Crystal record: Zr6VCrMn8 (I4/mmm)

Zr6VCrMn8 was modelled from Ti3VMn4 (P4/mmm) by replacing 50% of the V by Cr in an ordered pattern, then replacing Ti by Zr.

Method
Structure relaxed by PBEsol in a DFT program. Relaxed separately: the machine-learned potential PET-OMat-S.

Computing times, on virtual CPUs of a shared AMD EPYC server
Method | k-points | One run
PBEsol | 7×7×7 | 2 min on 2 CPUs
PET-OMat-S | n/a | under 1 s on 1 CPU
PBEsol+DMFT (w2dynamics) | 8×8×8 | not given
One run is the wall time to compute the 16-atom cell from scratch, at fixed geometry with those k-points, plus any analysis of its bands, orbitals and charges, which differs between methods. DMFT's k-points and times are for primitive cells, which can have fewer atoms, and one run covers its bands and all the iterations of its loop.

The formation energy's elemental references include antiferromagnetic fcc Mn. The spins were started parallel, and another order may lie lower.

Structure
The crystal is tetragonal (I4/mmm). Its primitive cell in fractional coordinates:
a, b, c = 4.322, 4.322, 12.761 Å; α, β, γ = 99.75°, 99.75°, 90°
Zr 0 0 0.9999
Zr 0.5 0.5 0.0001
Zr 0.1286 0.1286 0.2572
Zr 0.6284 0.6284 0.2568
Zr 0.3714 0.3714 0.7428
Zr 0.8716 0.8716 0.7432
Cr 0.25 0.25 0.5
V 0.75 0.75 0.5
Mn 0.0655 0.5655 0.131
Mn 0.5655 0.0655 0.131
Mn 0.4345 0.9345 0.869
Mn 0.9345 0.4345 0.869
Mn 0.1965 0.6965 0.393
Mn 0.6965 0.1965 0.393
Mn 0.3035 0.8035 0.607
Mn 0.8035 0.3035 0.607

Stability
At 0 K, PBEsol finds no imaginary vibration at the zone centre.

Properties
Property | Method and value
Formation energy (eV/atom) | PET-OMat-S gives −0.044
Volume per atom (Å³) | PET-OMat-S gives 15.25
Bulk modulus (GPa) | PET-OMat-S gives 100

r2SCAN in a DFT program has no result, as it relaxes the crystal to another structure. Dynamical mean-field theory (PBEsol+DMFT in w2dynamics; U = 4.5 eV and J = 0.7 eV on Cr d; U = 6 eV and J = 0.76 eV on Mn d; U = 4.9 eV and J = 0.64 eV on V d) describes the paramagnet at 600 K. Such results depend on U and J. The paramagnet is a Fermi liquid. It has a mass enhancement of 1.5 and no large unscreened d moment.